Crystal record: In2GeTe4 (C2/m)

This crystal was modelled from Sc2GeTe4 (C2/m) by replacing Sc by In.

Method
The geometry is from PBEsol (VASP, 500 eV cutoff) under symmetry constraints. Single-point runs followed with r2SCAN (GPAW) and TASK (VASP). Values from the machine-learned potential MACE-MPA-0 follow a separate relaxation.

Computing times, on virtual CPUs of a shared Intel Xeon server
Method | k-points | One run
PBEsol (VASP) | 10×6×10 | not given
r2SCAN (GPAW) | 10×6×10 | 13 min on 8 CPUs
TASK (VASP) | 10×6×10 | not given
HSE06 (our DFT code) | 6×4×6 | not given
MACE-MPA-0 | n/a | under 1 s on 1 CPU
One run is the wall time to compute the 7-atom cell from scratch, at fixed geometry with those k-points, plus any analysis of its bands, orbitals and charges, which differs between methods.

TASK is a meta-GGA for band gaps, whose exchange depends strongly on the kinetic energy density, with LDA correlation. The density of states is a broadened average over interpolated bands, and can be 20% or more from the value at the Fermi level itself.

Structure
The crystal is monoclinic (C2/m). Its primitive cell in fractional coordinates:
a, b, c = 4.274, 7.254, 7.662 Å; α, β, γ = 113.32°, 106.19°, 90°
In 0.2697 0.2941 0.5394
In 0.7303 0.7059 0.4606
Ge 0 0 0
Te 0.1099 0.4395 0.2198
Te 0.8901 0.5605 0.7802
Te 0.3671 0.0155 0.7342
Te 0.6329 0.9845 0.2658

Properties
Property | Method and value
Formation energy (eV/atom) | PBEsol gives −0.175, MACE-MPA-0 gives −0.210
Volume per atom (Å³) | PBEsol gives 29.69, MACE-MPA-0 gives 30.85
Bulk modulus (GPa) | MACE-MPA-0 gives 31
Density of states at E_F (states/eV per atom) | PBEsol gives 0.24, r2SCAN gives 0.16, TASK gives 0.11

It has no band gap in PBEsol, and the states at the Fermi level are mainly Te p.

Stability
At 0 K, MACE-MPA-0 finds no imaginary vibration in a supercell of 14 atoms.